Crystal record: Mg2Hg3O5 (Imm2)

Mg2Hg3O5 was derived from Mg2Zn3Te5 (Imm2; itself made from ZnTe by substitution) by replacing Zn by Hg, then replacing Te by O.

Method
We optimised the atoms and lattice with plane-wave PBEsol in VASP, keeping the symmetry. We then ran the hybrid PBEsol0 (VASP) on the result. For comparison we relaxed it with the machine-learned potential SevenNet-l3i5.

Computing times, on virtual CPUs of a shared server
Method | k-points | One run
PBEsol (VASP) | 7×7×7 | 4.3 min on 1 CPU
LAK (VASP) | 7×7×7 | 4.5 min on 6 CPUs
PBEsol0 (VASP) | 4×4×4 | 9.2 min on 16 CPUs
SevenNet-l3i5 | n/a | under 1 s on 1 CPU
One run is the wall time to compute the 10-atom cell from scratch, at fixed geometry with those k-points, plus any analysis of its bands, orbitals and charges, which differs between methods.

Spin-orbit coupling is left out of the properties listed below, though the crystal holds Hg.

Structure
The crystal is orthorhombic (Imm2). Its primitive cell in extended XYZ format, in Å:
10
Lattice="3.42 0 0 0 0 4.9872 -1.71 -8.807 2.4936" pbc="T T T"
Mg 1.71 -1.695 5.022
Mg 0 -7.112 2.529
Hg 0 0 2.536
Hg 0 -3.527 2.362
Hg 1.71 -5.28 4.856
O 1.71 0 4.014
O 0 -1.713 1.047
O 1.71 -3.297 3.879
O 0 -5.51 6.373
O 1.71 -7.094 3.54

Mg has 4 O at 1.97 to 1.99 Å; Hg has 4 O at 2.21 to 2.30 Å.

Properties
Method | Band gap (eV) | Formation energy (eV/atom) | Volume per atom (Å³) | Bulk modulus (GPa)
PBEsol | 0.00 | −1.206 | 15.02 | n/a
PBEsol0 | 1.41 | n/a | n/a | n/a
SevenNet-l3i5 | n/a | −1.119 | 15.89 | 91

It has no band gap in PBEsol.

Stability
At 0 K, SevenNet-l3i5 finds no imaginary vibration in a supercell of 80 atoms.